Relaxed structures: Bi

In pure Bi, every Bi atom was replaced by In, Sn or Sb. Each began in the structure of Bi, and the atoms and the lattice relaxed within its symmetry.

Sn (Cmmm), unstable to distortion according to a learned potential, relaxed in PBEsol (VASP):
{"group": "Cmmm", "cell": {"a": 4.158, "b": 4.445, "c": 3.018}, "sites": [["Sn", "2d", 0, 0, 0.5]]}
